Relaxed structures: InAlNSb

One point defect at a time was put into InAlNSb: In vacancy; Al-on-Sb antisite. The perfect cell has 36 atoms. Its lattice was held, and the atoms relaxed.

A neutral In vacancy in InAlNSb (P3m1), 36-atom cell, relaxed in PBEsol (VASP):
{"group": "R3m", "cell": {"a": 11.629, "c": 19.7}, "sites": [["Al", "9b", 0.1022, 0.5511, 0.6936], ["Al", "9b", 0.1027, 0.2055, 0.3579], ["Al", "9b", 0.1104, 0.5552, 0.3615], ["In", "3a", 0, 0, 0.4816], ["In", "3a", 0, 0, 0.8191], ["In", "18c", 0.0011, 0.3271, 0.4812], ["N", "9b", 0.0595, 0.5297, 0.7817], ["N", "9b", 0.1099, 0.2198, 0.452], ["N", "9b", 0.1107, 0.2215, 0.789], ["Sb", "3a", 0, 0, 0.2744], ["Sb", "3a", 0, 0, 0.626], ["Sb", "3a", 0, 0, 0.9646], ["Sb", "18c", 0.0042, 0.3346, 0.2909]]}

A neutral Al-on-Sb antisite in InAlNSb (P3m1), 36-atom cell, relaxed in PBEsol (VASP):
{"group": "R3m", "cell": {"a": 11.629, "c": 19.7}, "sites": [["Al", "3a", 0, 0, 0.2832], ["Al", "9b", 0.1012, 0.2024, 0.3634], ["Al", "9b", 0.1065, 0.5532, 0.3573], ["Al", "9b", 0.1106, 0.2211, 0.0227], ["In", "3a", 0, 0, 0.149], ["In", "3a", 0, 0, 0.4869], ["In", "3a", 0, 0, 0.8109], ["In", "18c", 0.0007, 0.3318, 0.147], ["N", "9b", 0.1082, 0.5541, 0.4518], ["N", "9b", 0.1097, 0.5549, 0.7835], ["N", "9b", 0.1106, 0.2212, 0.4569], ["Sb", "3a", 0, 0, 0.6288], ["Sb", "3a", 0, 0, 0.9552], ["Sb", "18c", 0.0027, 0.325, 0.2917]]}
